Crystal record: BaHg2BiSb (P21/m)

BaHg2BiSb was modelled from BaAu2BiSb (P21/m) by replacing Au by Hg.

The geometry is from r2SCAN (VASP, 520 eV cutoff) under symmetry constraints. Values from PBEsol (VASP) and the machine-learned potential PET-OMat-S follow a separate relaxation.

Computing times, on virtual CPUs of a shared Intel Xeon server
Method | k-points | One run
r2SCAN (VASP) | 6×7×3 | not given
r2SCAN (GPAW) | 6×7×3 | 5.6 min on 8 CPUs
PBEsol (VASP) | 6×7×3 | not given
PET-OMat-S | n/a | under 1 s on 1 CPU
One run is the wall time to compute the 10-atom cell from scratch, at fixed geometry with those k-points, plus any analysis of its bands, orbitals and charges, which differs between methods.

The density of states is a broadened average over interpolated bands, and can be 20% or more from the value at the Fermi level itself.

Monoclinic, P21/m (No. 11), with a = 5.650 Å, b = 4.894 Å, c = 11.729 Å, β = 93.8°
Sb 2e (0.271, 1/4, 0.1236)
Ba 2e (0.296, 1/4, 0.7635)
Hg 2e (0.127, 1/4, 0.3520), 2e (0.769, 1/4, 0.0232)
Bi 2e (0.701, 1/4, 0.4993)

Property | r2SCAN | PBEsol | PET-OMat-S
Formation energy (eV/atom) | −0.464 | −0.442 | −0.385
Volume per atom (Å³) | 32.36 | 30.91 | 33.16
Bulk modulus (GPa) | n/a | n/a | 33
Density of states at E_F (states/eV per atom) | 0.33 | 0.37 | n/a

It has no band gap in r2SCAN.

At 0 K, PET-OMat-S finds a vibration that is very soft or unstable.